Relaxed structures: Sc2C3N6

Hydrostatic pressure was applied to Sc2C3N6. The atoms and the lattice relaxed at each pressure.

Sc2C3N6 (R-3c), relaxed in HSE06 (VASP):
{"group": "R-3c", "cell": {"a": 5.993, "c": 28.879}, "sites": [["C", "18e", 0, 0.301, 0.25], ["N", "36f", 0.0016, 0.4044, 0.957], ["Sc", "12c", 0, 0, 0.1647]]}

Sc2C3N6 (R-3c), relaxed in PBEsol (VASP):
{"group": "R-3c", "cell": {"a": 5.936, "c": 29.013}, "sites": [["C", "18e", 0, 0.3, 0.75], ["N", "36f", 0.0012, 0.4067, 0.457], ["Sc", "12c", 0, 0, 0.1649]]}

Sc2C3N6 (R-3c), at 2.5 GPa, relaxed in HSE06 (VASP):
{"group": "R-3c", "cell": {"a": 5.894, "c": 28.878}, "sites": [["C", "18e", 0, 0.3047, 0.25], ["N", "36f", 0.0005, 0.3979, 0.9572], ["Sc", "12c", 0, 0, 0.1651]]}

Sc2C3N6 (R-3c), at 2.5 GPa, relaxed in PBEsol (VASP):
{"group": "R-3c", "cell": {"a": 5.833, "c": 29.031}, "sites": [["C", "18e", 0, 0.3042, 0.25], ["N", "36f", 0.0002, 0.3994, 0.5427], ["Sc", "12c", 0, 0, 0.1654]]}

Sc2C3N6 (R-3c), at 2.5 GPa, relaxed in r2SCAN (VASP):
{"group": "R-3c", "cell": {"a": 5.861, "c": 29.028}, "sites": [["C", "18e", 0, 0.3073, 0.25], ["N", "36f", 0.0003, 0.3937, 0.5426], ["Sc", "12c", 0, 0, 0.1654]]}

Sc2C3N6 (R-3c), at 5 GPa, relaxed in HSE06 (VASP):
{"group": "R-3c", "cell": {"a": 5.799, "c": 28.879}, "sites": [["C", "18e", 0, 0.3088, 0.25], ["N", "36f", 0.0006, 0.3909, 0.5425], ["Sc", "12c", 0, 0, 0.1656]]}

Sc2C3N6 (R-3c), at 5 GPa, relaxed in PBEsol (VASP):
{"group": "R-3c", "cell": {"a": 5.733, "c": 29.041}, "sites": [["C", "18e", 0, 0.3093, 0.25], ["N", "36f", 0.0017, 0.3915, 0.5424], ["Sc", "12c", 0, 0, 0.1659]]}

Sc2C3N6 (R-3c), at 5 GPa, relaxed in r2SCAN (VASP):
{"group": "R-3c", "cell": {"a": 5.763, "c": 29.021}, "sites": [["C", "18e", 0, 0.3119, 0.25], ["N", "36f", 0.0014, 0.3862, 0.5423], ["Sc", "12c", 0, 0, 0.1659]]}

Sc2C3N6 (R-3c), at 10 GPa, relaxed in HSE06 (VASP):
{"group": "R-3c", "cell": {"a": 5.62, "c": 28.846}, "sites": [["C", "18e", 0, 0.3179, 0.75], ["N", "36f", 0.0027, 0.3752, 0.0419], ["Sc", "12c", 0, 0, 0.1664]]}

Sc2C3N6 (R-3c), at 10 GPa, relaxed in PBEsol (VASP):
{"group": "R-3c", "cell": {"a": 5.553, "c": 29.014}, "sites": [["C", "18e", 0, 0.3186, 0.75], ["N", "36f", 0.0039, 0.3756, 0.0419], ["Sc", "12c", 0, 0, 0.1667]]}

Sc2C3N6 (R-3c), at 10 GPa, relaxed in r2SCAN (VASP):
{"group": "R-3c", "cell": {"a": 5.59, "c": 28.978}, "sites": [["C", "18e", 0, 0.3201, 0.75], ["N", "36f", 0.0031, 0.3716, 0.0419], ["Sc", "12c", 0, 0, 0.1665]]}
